Relaxed structures: K4BiVCl12

In K4BiVCl12, every V atom was replaced by P, As or Nb. Each began in the structure of K4BiVCl12, and the atoms and the lattice relaxed within its symmetry.

K4BiVCl12 (R-3m), spin-polarized, unstable to distortion according to a learned potential, relaxed in PBEsol (VASP):
{"group": "R-3m", "cell": {"a": 7.044, "c": 34.219}, "sites": [["Bi", "3b", 0, 0, 0.5], ["Cl", "18h", 0.0136, 0.5068, 0.8784], ["Cl", "18h", 0.0268, 0.5134, 0.6285], ["K", "6c", 0, 0, 0.1289], ["K", "6c", 0, 0, 0.3787], ["V", "3a", 0, 0, 0]]}
